Trigonal Ti3V2C2N3 from first principles

The starting structure is that of TiN (Fm-3m), with 2/5 of the Ti replaced by V and 2/5 of the N replaced by C in one ordered arrangement.

Structure relaxed by LDA in the program VASP. Relaxed separately: the machine-learned potential PET-OMat-S and r2SCAN (VASP).

Computing times, on virtual CPUs of a shared server
Method | k-points | One run
LDA (VASP) | 12×12×12 | 2.2 min on 6 CPUs
r2SCAN (VASP) | 12×12×12 | 4 min on 16 CPUs
PET-OMat-S | n/a | under 1 s on 1 CPU
One run is the wall time to compute the 10-atom cell from scratch, at fixed geometry with those k-points, plus any analysis of its bands, orbitals and charges, which differs between methods.

The density of states is a broadened average over interpolated bands, and can be 20% or more from the value at the Fermi level itself. The formation energy's elemental references include diamond-cubic C. The k-mesh alone can make changes of about 3% in the density of states, so its trend here is hardly resolved.

Formation energy (eV/atom): LDA gives −1.470, PET-OMat-S gives −1.202
Volume per atom (Å³): LDA gives 8.94, PET-OMat-S gives 9.45, r2SCAN gives 9.35
Bulk modulus (GPa): PET-OMat-S gives 267
Density of states at E_F (states/eV per atom): LDA gives 0.44, r2SCAN gives 0.44

It has no band gap in LDA, and the states at the Fermi level are mainly V d and Ti d.

At 0 K, PET-OMat-S finds it unstable, with imaginary vibration in a supercell of 40 atoms (down to 121i cm⁻¹).

{"space_group": "R3m (No. 160, hexagonal axes)", "abc_angstrom": [2.938, 2.938, 35.876], "angles": [90, 90, 120], "sites": [["C", "3a", 0, 0, 0.1015], ["C", "3a", 0, 0, 0.9011], ["N", "3a", 0, 0, 0.6991], ["N", "3a", 0, 0, 0.4997], ["N", "3a", 0, 0, 0.2994], ["Ti", "3a", 0, 0, 0.9984], ["Ti", "3a", 0, 0, 0.4011], ["Ti", "3a", 0, 0, 0.2004], ["V", "3a", 0, 0, 0.7994], ["V", "3a", 0, 0, 0.5998]]}